Relaxed structures: ZrTiGe2

One point defect at a time was put into ZrTiGe2: Ti vacancy; Ge-on-Zr antisite. The perfect cell has 32 atoms. Its lattice was held, and the atoms relaxed.

A neutral Ti vacancy in ZrTiGe2 (Pmma), 32-atom cell, relaxed in PBEsol (GPAW):
{"group": "Fmm2", "cell": {"a": 15.204, "b": 15.247, "c": 9.456}, "sites": [["Ge", "8d", 0.1238, 0, 0.4546], ["Ge", "8d", 0.1281, 0, 0.0141], ["Ge", "16e", 0.122, 0.1272, 0.7253], ["Ge", "16e", 0.1241, 0.2468, 0.9718], ["Ge", "16e", 0.1274, 0.1245, 0.2241], ["Ti", "4a", 0, 0, 0.6958], ["Ti", "8b", 0.25, 0.25, 0.24], ["Ti", "8c", 0, 0.2476, 0.2043], ["Ti", "8d", 0.2374, 0, 0.744], ["Zr", "8c", 0, 0.1185, 0.9603], ["Zr", "8c", 0, 0.1276, 0.4469], ["Zr", "16e", 0.2475, 0.125, 0.4913]]}

A neutral Ge-on-Zr antisite in ZrTiGe2 (Pmma), 32-atom cell, relaxed in PBEsol (GPAW):
{"group": "Fmm2", "cell": {"a": 15.204, "b": 15.247, "c": 9.456}, "sites": [["Ge", "4a", 0, 0, 0.0888], ["Ge", "8d", 0.1294, 0, 0.8382], ["Ge", "8d", 0.1303, 0, 0.3721], ["Ge", "16e", 0.1216, 0.1293, 0.0849], ["Ge", "16e", 0.1216, 0.2482, 0.3459], ["Ge", "16e", 0.129, 0.1221, 0.6181], ["Ti", "8c", 0, 0.1162, 0.3142], ["Ti", "8c", 0, 0.1175, 0.857], ["Ti", "16e", 0.2488, 0.1256, 0.3604], ["Zr", "4a", 0, 0, 0.5899], ["Zr", "8b", 0.25, 0.25, 0.111], ["Zr", "8c", 0, 0.2383, 0.5841], ["Zr", "8d", 0.2436, 0, 0.1094]]}
